WPtAg (P4/nmm)

The starting structure is a calculated one from the Alexandria database (agm001011742).

The geometry is from r2SCAN (our DFT code, 500 eV cutoff) under symmetry constraints. Values from the hybrid HSE06 (our DFT code), PBEsol (our DFT code) and the machine-learned potential PET-OMat-S follow a separate relaxation.

Computing times, on virtual CPUs of a shared AMD EPYC server
Method | k-points | One run
r2SCAN (our DFT code) | 14×14×3 | 64 s on 1 CPU
r2SCAN (VASP) | 14×14×3 | not given
PBEsol (our DFT code) | 14×14×3 | 35 s on 1 CPU
r2SCAN+D3(BJ)-ATM+SOC (our DFT code) | 14×14×3 | 71 s on 2 CPUs
TM (VASP) | 14×14×3 | not given
HSE06 (our DFT code) | 11×11×3 | 1.8 min on 6 CPUs
HSEsol (our DFT code) | 11×11×3 | 53 s on 6 CPUs
PET-OMat-S | n/a | under 1 s on 1 CPU
One run is the wall time to compute the 6-atom cell from scratch, at fixed geometry with those k-points, plus any analysis of its bands, orbitals and charges, which differs between methods.

HSE06 tends to make a metal's bands too wide and its moments too large, so a GGA is often nearer to measurement. The density of states is a broadened average over interpolated bands, and can be 20% or more from the value at the Fermi level itself.

Formation energy (eV/atom): r2SCAN gives −0.121, HSE06 gives −0.128, PBEsol gives −0.135, PET-OMat-S gives −0.119
Volume per atom (Å³): r2SCAN gives 16.01, HSE06 gives 16.00, PBEsol gives 15.68, PET-OMat-S gives 16.34
Bulk modulus (GPa): HSE06 gives 190, PBEsol gives 214, PET-OMat-S gives 172
Density of states at E_F (states/eV per atom): r2SCAN gives 0.41, HSE06 gives 0.33, PBEsol gives 0.40
Shear modulus (GPa): HSE06 gives 69, PBEsol gives 80, PET-OMat-S gives 63
Debye temperature from elasticity (K): HSE06 gives 269, PBEsol gives 288, PET-OMat-S gives 258
Highest phonon at Γ (cm⁻¹): r2SCAN gives 219, HSE06 gives 225, PBEsol gives 220, PET-OMat-S gives 201

It has no band gap in r2SCAN. It has none in HSE06 or HSEsol either. The force field EAM disagrees on the shear modulus, giving 32 GPa.

At 0 K, r2SCAN finds no imaginary vibration at the zone centre.

Tetragonal, P4/nmm (No. 129, origin choice 1), with a = 2.788 Å, c = 12.353 Å
Ag 2c (1/2, 0, 0.4129)
W 2c (1/2, 0, 0.0872)
Pt 2c (0, 1/2, 0.2377)